Relaxed structures: MnGa2Se4

One point defect at a time was put into MnGa2Se4: Ga-on-Mn antisite; H interstitial. The perfect cell has 28 atoms. Its lattice was held, and the atoms relaxed.

MnGa2Se4 (I-42m), spin-polarized, relaxed in PBE (GPAW):
{"group": "I-42m", "cell": {"a": 5.532, "c": 11.67}, "sites": [["Ga", "4d", 0, 0.5, 0.25], ["Mn", "2b", 0, 0, 0.5], ["Se", "8i", 0.233, 0.233, 0.8787]]}

A neutral Ga-on-Mn antisite in MnGa2Se4 (I-42m), 28-atom cell, spin-polarized, relaxed in PBE (GPAW):
{"group": "I-4m2", "cell": {"a": 7.824, "c": 23.34}, "sites": [["Ga", "2b", 0, 0, 0.5], ["Ga", "16j", 0.246, 0.2526, 0.8753], ["Mn", "2a", 0, 0, 0], ["Mn", "2c", 0, 0.5, 0.25], ["Mn", "2d", 0, 0.5, 0.75], ["Se", "8i", 0, 0.2325, 0.6897], ["Se", "8i", 0, 0.237, 0.1879], ["Se", "8i", 0, 0.2648, 0.4417], ["Se", "8i", 0, 0.2686, 0.941]]}

A neutral H interstitial in MnGa2Se4 (I-42m), 28-atom cell, spin-polarized, relaxed in PBE (GPAW):
29
Lattice="5.5323 -5.5323 0 5.5323 5.5323 0 -5.5323 0 11.6701" pbc="T T T"
Mn 8.283 -2.751 0.014
Se 4.225 -1.277 1.412
Se 1.244 1.349 1.446
Se 6.809 1.308 1.412
Se 4.184 4.288 1.446
Ga 2.735 0.017 2.89
Ga 5.515 2.797 2.89
Ga 5.498 -2.71 2.972
Ga 8.242 0.035 2.972
Se 1.464 -1.464 4.404
Se 3.984 1.548 4.37
Se 4.038 -4.038 4.456
Se 6.863 -1.331 4.513
Mn -0.002 0.002 5.838
Mn 5.356 0.177 5.942
H 4.45 1.082 6.859
Se 1.531 -4.068 7.247
Se 4.068 -1.531 7.247
Se -1.455 -1.494 7.253
Se 1.494 1.455 7.253
Ga 0.034 -2.788 8.745
Ga 2.788 -0.034 8.745
Ga -2.734 -0.027 8.762
Ga 0.027 2.734 8.762
Se 4.266 1.266 10.239
Se 1.284 -1.284 10.256
Se -1.295 1.295 10.275
Se 1.305 4.227 10.257
Mn 2.79 2.743 11.66
